Relaxed structures: Ag2W2O7

In Ag2W2O7, one W atom in 8 (5-fold site) was replaced by V or Mo. All runs used one cell of 44 atoms, in which the atoms and the lattice relaxed.

Ag2W2O7 (P-1), relaxed in r2SCAN:
{"group": "P-1", "cell": {"a": 6.014, "b": 7.084, "c": 7.605, "alpha": 72.57, "beta": 85.52, "gamma": 76.54}, "sites": [["Ag", "2i", 0.2217, 0.2131, 0.2452], ["Ag", "2i", 0.2236, 0.835, 0.539], ["O", "2i", 0.0732, 0.7866, 0.2953], ["O", "2i", 0.1075, 0.1425, 0.0018], ["O", "2i", 0.1654, 0.5052, 0.6983], ["O", "2i", 0.2768, 0.5361, 0.0685], ["O", "2i", 0.2987, 0.9016, 0.8046], ["O", "2i", 0.3427, 0.2271, 0.5051], ["O", "2i", 0.482, 0.8159, 0.1535], ["W", "2i", 0.2253, 0.7906, 0.0459], ["W", "2i", 0.2322, 0.2465, 0.7239]]}

Ag2W2O7 (P-1), relaxed in PBEsol:
{"group": "P-1", "cell": {"a": 6.024, "b": 7.101, "c": 7.483, "alpha": 71.86, "beta": 85.51, "gamma": 78.12}, "sites": [["Ag", "2i", 0.2051, 0.8391, 0.542], ["Ag", "2i", 0.2291, 0.2095, 0.2442], ["O", "2i", 0.0683, 0.7835, 0.2989], ["O", "2i", 0.1132, 0.14, 0.0044], ["O", "2i", 0.1822, 0.5035, 0.6973], ["O", "2i", 0.2657, 0.5396, 0.0671], ["O", "2i", 0.2921, 0.9087, 0.7985], ["O", "2i", 0.348, 0.2348, 0.4954], ["O", "2i", 0.4767, 0.8165, 0.154], ["W", "2i", 0.2182, 0.7927, 0.047], ["W", "2i", 0.2407, 0.2468, 0.7208]]}

Ag2W2O7 (P-1), relaxed in HSE06:
{"group": "P-1", "cell": {"a": 6.017, "b": 7.414, "c": 7.709, "alpha": 73.33, "beta": 88.48, "gamma": 81.72}, "sites": [["Ag", "2i", 0.2471, 0.2349, 0.2166], ["Ag", "2i", 0.2641, 0.772, 0.5721], ["O", "2i", 0.068, 0.8141, 0.2985], ["O", "2i", 0.118, 0.1397, 0.9902], ["O", "2i", 0.212, 0.4563, 0.6823], ["O", "2i", 0.2501, 0.5652, 0.0908], ["O", "2i", 0.278, 0.8945, 0.821], ["O", "2i", 0.3289, 0.1834, 0.507], ["O", "2i", 0.4703, 0.8407, 0.1615], ["W", "2i", 0.2093, 0.8054, 0.0592], ["W", "2i", 0.2408, 0.2136, 0.718]]}

V substituting for W (5-fold site) in Ag2W2O7 (P-1), 1 in 8, relaxed in r2SCAN:
44
Lattice="-4.3223 6.9376 -0.0937 -1.258 -4.6783 7.1166 6.4314 2.0833 7.2918" pbc="T T T"
W -3.314 5.559 0.291
O -1.513 1.154 1.399
O 0.197 -0.833 2.111
Ag -0.814 2.139 3.284
O -3.343 2.706 3.479
O -0.564 6.359 3.531
Ag 1.303 0.014 3.905
O 0.526 -1.908 5.013
O 0.224 2.98 5.019
O 2.156 4.943 5.022
W -3.866 3.303 5.07
W 2.129 3.216 5.235
Ag -1.307 0.221 5.378
Ag 0.21 7.092 5.421
O 1.97 1.079 5.838
O -2.212 3.058 5.973
O 3.799 3.085 6.158
O -2.127 -1.591 6.621
O -0.565 5.223 6.609
W -0.588 3.519 6.815
O -0.443 1.214 7.128
O -0.346 -3.702 7.154
O 1.301 3.247 7.187
O 1.185 8.062 7.16
V 1.438 0.81 7.491
O 1.339 -0.774 7.657
O 2.973 5.937 7.7
O -2.915 1.227 8.15
O 3.033 1.252 8.35
O -1.15 3.301 8.541
Ag 0.591 -2.661 8.868
Ag 2.225 4.085 8.957
W -1.212 1.062 9.086
W 4.654 1.011 9.202
O -1.255 -0.668 9.264
O 0.633 1.364 9.295
O 0.336 6.221 9.293
Ag -0.445 4.336 10.437
O 1.43 -2.088 10.782
O 4.246 1.627 10.831
Ag 1.66 2.157 11.051
O 0.647 5.2 12.18
O 2.319 3.212 12.921
W 4.182 -1.213 14.067

V substituting for W (5-fold site) in Ag2W2O7 (P-1), 1 in 8, relaxed in PBEsol:
44
Lattice="-4.4055 7.0195 -0.0848 -1.1855 -4.6659 6.9817 6.4331 2.0399 7.1943" pbc="T T T"
W -3.409 5.643 0.296
O -1.495 1.141 1.418
O 0.19 -0.847 2.097
Ag -0.753 2.138 3.222
O -3.334 2.807 3.366
O -0.658 6.372 3.542
Ag 1.236 0.045 3.855
O 0.637 -1.906 4.926
O 0.23 3.026 4.921
W -3.856 3.381 4.97
O 2.198 4.953 4.951
W 2.147 3.219 5.146
Ag -1.321 0.267 5.285
Ag 0.121 7.154 5.349
O 1.951 1.099 5.709
O -2.21 3.119 5.875
O 3.804 3.072 6.081
O -2.04 -1.57 6.52
O -0.549 5.262 6.529
W -0.576 3.546 6.706
O -0.255 -3.709 7.044
O -0.459 1.253 6.991
O 1.087 8.12 7.05
O 1.314 3.25 7.095
V 1.421 0.824 7.377
O 1.316 -0.767 7.526
O 2.872 5.97 7.583
O -2.928 1.288 8.006
O 3.015 1.238 8.224
O -1.138 3.318 8.444
Ag 0.665 -2.678 8.724
Ag 2.215 4.102 8.827
W -1.237 1.109 8.947
O -1.299 -0.628 9.103
W 4.634 0.988 9.078
O 0.624 1.371 9.158
O 0.225 6.273 9.158
Ag -0.403 4.366 10.268
O 1.534 -2.051 10.546
O 4.238 1.576 10.722
Ag 1.571 2.225 10.883
O 0.645 5.272 11.975
O 2.287 3.269 12.678
W 4.269 -1.244 13.839

V substituting for W (5-fold site) in Ag2W2O7 (P-1), 1 in 8, relaxed in HSE06:
44
Lattice="-4.564 7.4193 -0.1152 -1.1277 -4.8982 7.2602 6.3216 1.9139 7.3615" pbc="T T T"
W -3.613 6.009 0.335
O -1.423 1.294 1.351
O 0.196 -0.778 2.156
Ag -0.866 2.382 3.219
O -0.749 6.839 3.504
O -3.576 2.693 3.551
Ag 1.345 -0.257 4.143
O -3.747 5.067 4.922
O 0.133 2.941 5.078
W -3.976 3.376 5.133
W 2.053 3.136 5.277
Ag -1.365 0.302 5.539
Ag -0.276 7.387 5.606
O -2.299 3.026 5.987
O 1.852 1.064 6.057
O 3.717 3.006 6.204
O -0.777 5.261 6.551
O -1.901 -1.79 6.653
W -0.705 3.579 6.817
O -0.18 -3.956 7.227
O 1.187 3.38 7.174
O -0.534 1.241 7.295
O 0.799 8.423 7.291
V 1.339 0.84 7.697
O 1.297 -0.723 7.902
O 2.535 6.234 7.865
O -3.052 1.408 8.287
O 2.906 1.36 8.538
O -1.246 3.424 8.542
Ag 0.844 -2.808 8.872
Ag 2.092 4.119 8.97
W -1.365 1.228 9.228
W 4.545 1.018 9.346
O 0.5 1.494 9.415
O -1.477 -0.472 9.495
O 4.396 -0.678 9.576
Ag -0.721 4.683 10.425
O 1.363 -2.543 11.012
O 4.252 1.697 10.967
Ag 1.484 2.009 11.302
O 1.05 -0.081 12.169
O 0.429 5.229 12.337
O 2.003 3.171 13.168
W 4.259 -1.565 14.221

Mo substituting for W (5-fold site) in Ag2W2O7 (P-1), 1 in 8, relaxed in r2SCAN:
44
Lattice="-4.2898 6.9306 -0.102 -1.272 -4.6935 7.2259 6.4498 2.1154 7.4123" pbc="T T T"
W -3.274 5.577 0.255
O 0.203 -0.832 2.145
Ag -0.85 2.149 3.325
O -3.338 2.705 3.582
O -0.515 6.409 3.574
Ag 1.304 0.012 3.947
O 0.471 -1.889 5.098
O 0.241 2.996 5.116
O 2.171 4.988 5.104
W -3.861 3.313 5.164
W 2.137 3.267 5.312
Ag -1.364 0.198 5.45
Ag 0.353 7.063 5.484
O -4.03 1.118 5.738
O 1.977 1.045 5.9
O -2.198 3.115 6.086
O 3.801 3.08 6.239
O -2.164 -1.636 6.713
O -0.482 5.234 6.737
W -0.567 3.53 6.912
O -0.443 1.2 7.237
O -0.378 -3.716 7.266
O 1.335 3.186 7.289
O 1.264 8.073 7.275
Mo 1.464 0.801 7.62
O 1.344 -0.877 7.802
O 3.051 5.989 7.817
O -2.912 1.268 8.295
O 3.083 1.227 8.448
O -1.102 3.303 8.647
O 4.913 3.24 8.797
Ag 0.538 -2.727 9.06
Ag 2.253 4.158 9.089
W -1.238 1.095 9.227
O -1.271 -0.632 9.41
W 4.748 1.038 9.371
O 0.648 1.358 9.421
O 0.42 6.242 9.45
Ag -0.414 4.329 10.597
O 1.395 -2.072 10.968
O 4.226 1.657 10.951
Ag 1.745 2.211 11.2
O 0.685 5.186 12.392
W 4.166 -1.223 14.284

Mo substituting for W (5-fold site) in Ag2W2O7 (P-1), 1 in 8, relaxed in PBEsol:
44
Lattice="-4.4019 7.0756 -0.104 -1.1652 -4.7095 7.0571 6.4594 2.0576 7.2939" pbc="T T T"
W -3.407 5.71 0.254
O -1.514 1.125 1.398
O 0.188 -0.852 2.127
Ag -0.756 2.156 3.236
O -3.32 2.825 3.425
O -0.643 6.471 3.582
Ag 1.215 0.04 3.896
O 0.637 -1.928 4.979
O 0.259 3.051 4.991
W -3.834 3.415 5.021
O 2.236 4.997 5.014
W 2.173 3.271 5.197
Ag -1.384 0.268 5.338
Ag 0.218 7.186 5.398
O 1.959 1.082 5.744
O -2.184 3.192 5.951
O 3.824 3.06 6.133
O -2.039 -1.632 6.57
O -0.458 5.287 6.619
W -0.545 3.574 6.767
O -0.25 -3.749 7.121
O -0.462 1.255 7.066
O 1.141 8.176 7.13
O 1.357 3.201 7.171
Mo 1.446 0.831 7.479
O 1.324 -0.856 7.629
O 2.931 6.056 7.671
O -2.93 1.357 8.113
O 3.074 1.221 8.293
O -1.08 3.34 8.514
Ag 0.677 -2.783 8.857
Ag 2.277 4.164 8.911
W -1.269 1.158 9.052
O -1.329 -0.572 9.214
W 4.725 1.008 9.225
O 0.637 1.376 9.253
O 0.258 6.353 9.28
Ag -0.32 4.373 10.362
O 1.528 -2.061 10.668
O 4.211 1.608 10.819
Ag 1.651 2.274 11.003
O 0.705 5.278 12.122
O 2.402 3.303 12.849
W 4.302 -1.286 13.996

Mo substituting for W (5-fold site) in Ag2W2O7 (P-1), 1 in 8, relaxed in HSE06:
44
Lattice="-4.5622 7.5687 -0.0999 -1.184 -5.0163 7.4063 6.2548 1.9387 7.4324" pbc="T T T"
W -3.571 6.215 0.355
O -1.477 1.251 1.301
O 0.211 -0.715 2.208
Ag -1.14 2.678 3.139
O -0.679 7.136 3.573
O -3.634 2.689 3.689
Ag 1.435 -0.452 4.217
O 2.11 4.803 4.991
O -3.882 5.103 4.975
O 0.038 2.957 5.154
W -4.056 3.408 5.244
W 1.934 3.12 5.301
Ag -0.16 7.398 5.714
Ag -1.644 0.15 5.775
O 1.711 0.985 6.093
O -2.375 3.172 6.144
O 3.615 2.888 6.212
O -2.082 -1.977 6.716
O -0.678 5.293 6.661
W -0.732 3.604 6.917
O -0.276 -4.053 7.343
O 1.162 3.254 7.277
O -0.643 1.292 7.444
O 0.782 8.552 7.4
Mo 1.252 0.864 7.819
O 2.588 6.465 8.025
O 1.154 -0.791 8.079
O -3.111 1.603 8.523
O 2.875 1.301 8.591
O -1.224 3.506 8.667
Ag 0.7 -2.973 9.046
Ag 2.134 4.338 8.983
W -1.412 1.389 9.432
W 4.564 1.086 9.501
O 0.472 1.542 9.581
O -1.59 -0.303 9.71
O 4.39 -0.606 9.776
Ag -0.873 4.913 10.518
O 4.137 1.81 11.051
O 1.182 -2.656 11.172
Ag 1.639 1.849 11.577
O 0.295 5.205 12.536
O 1.975 3.239 13.437
W 4.078 -1.727 14.387
